Relaxed structures: PbS

One point defect at a time was put into strained PbS: S vacancy; Pb vacancy. The perfect cell has 32 atoms. Its lattice was held, and the atoms relaxed.

PbS (I4/mmm), under +2.25% of biaxial strain in the (001) plane, relaxed in PBE (Quantum ESPRESSO):
{"group": "I4/mmm", "cell": {"a": 4.338, "c": 5.969}, "sites": [["Pb", "2b", 0, 0, 0.5], ["S", "2a", 0, 0, 0]]}

A neutral S vacancy in PbS (I4/mmm), under +2.25% of biaxial strain in the (001) plane, 32-atom cell, relaxed in PBE (Quantum ESPRESSO):
{"group": "I4/mmm", "cell": {"a": 12.269, "c": 11.938}, "sites": [["Pb", "4d", 0, 0.5, 0.25], ["Pb", "4e", 0, 0, 0.2462], ["Pb", "8f", 0.25, 0.25, 0.25], ["Pb", "8i", 0, 0.2487, 0], ["Pb", "8j", 0, 0.2497, 0.5], ["S", "2b", 0, 0, 0.5], ["S", "4c", 0, 0.5, 0], ["S", "8h", 0.2497, 0.2497, 0], ["S", "16n", 0, 0.2496, 0.2497]]}

A neutral Pb vacancy in PbS (I4/mmm), under +2.25% of biaxial strain in the (001) plane, 32-atom cell, relaxed in PBE (Quantum ESPRESSO):
{"group": "I4/mmm", "cell": {"a": 12.269, "c": 11.938}, "sites": [["Pb", "2b", 0, 0, 0.5], ["Pb", "4c", 0, 0.5, 0], ["Pb", "8h", 0.2462, 0.2462, 0], ["Pb", "16n", 0, 0.2437, 0.2462], ["S", "4d", 0, 0.5, 0.25], ["S", "4e", 0, 0, 0.253], ["S", "8f", 0.25, 0.25, 0.25], ["S", "8i", 0, 0.2617, 0], ["S", "8j", 0, 0.2506, 0.5]]}
